SrSiVSbO8 (P3)

This crystal was modelled from SrSiV2O8 (P-3) by replacing 50% of the V by Bi in an ordered pattern, then replacing Bi by Sb.

How was it computed?
We optimised the atoms and lattice with plane-wave PBEsol in Quantum ESPRESSO, keeping the symmetry. We then ran the hybrid HSE06 (VASP) on the result. For comparison we relaxed it with LDA+U (VASP; U = 3.25 eV on V d).

Computing times, on virtual CPUs of a shared Intel Xeon server
Method | k-points | One run
PBEsol (Quantum ESPRESSO) | 5×5×4 | 3.7 min on 2 CPUs
LDA+U (VASP) | 5×5×4 | not given
mBEEF (VASP) | 5×5×4 | not given
r2SCAN (GPAW) | 5×5×4 | not given
LC-ωPBE (VASP) | 3×3×2 | not given
HSE06 (VASP) | 3×3×3 | not given
One run is the wall time to compute the 12-atom cell from scratch, at fixed geometry with those k-points, plus any analysis of its bands, orbitals and charges, which differs between methods. Semilocal runs correct the energies, forces and stresses of HSE06 (VASP) for a coarse k-mesh, and a single run's time leaves them out.

Spin-orbit coupling is left out of the properties listed below, though the crystal holds Sb. The HSE06 k-mesh is coarse, which can put its gap about 0.05 eV off.

Where are the atoms?
The crystal is trigonal, P3 (No. 143), with a = 5.083 Å, c = 6.940 Å. Its sites are O 1b (1/3, 2/3, 0.015), 1c (2/3, 1/3, 0.959), 3d (0.0073, 0.2794, 0.350), 3d (0.3023, 0.2529, 0.659); Si 1a (0, 0, 0.506); Sb 1b (1/3, 2/3, 0.283); V 1c (2/3, 1/3, 0.723); Sr 1a (0, 0, 0.985). V has 4 O at 1.64 to 1.74 Å; Si has 6 O at 1.77 to 1.78 Å; Sb has 4 O at 1.86 to 1.89 Å.

What does the calculation predict?
Method | Band gap (eV) | Formation energy (eV/atom) | Volume per atom (Å³) | Harmonic-mean electron mass (m_e)
PBEsol | 2.80 | −2.242 | 12.94 | 0.738
HSE06 | 4.53 | n/a | n/a | 0.756
LDA+U | 2.72 | n/a | 12.49 | n/a

In PBEsol the gap is indirect; the valence edge is mainly O p; the conduction edge is mainly O p, Sb s and O s. LC-ωPBE typically makes a semiconductor's gap 4.5 eV too wide. The hybrid LC-ωPBE in the program VASP disagrees on the band gap, giving 10.21 eV.

What is known of its stability?
At 0 K, the machine-learned potential PET-OMat-S finds no imaginary vibration in a supercell of 48 atoms.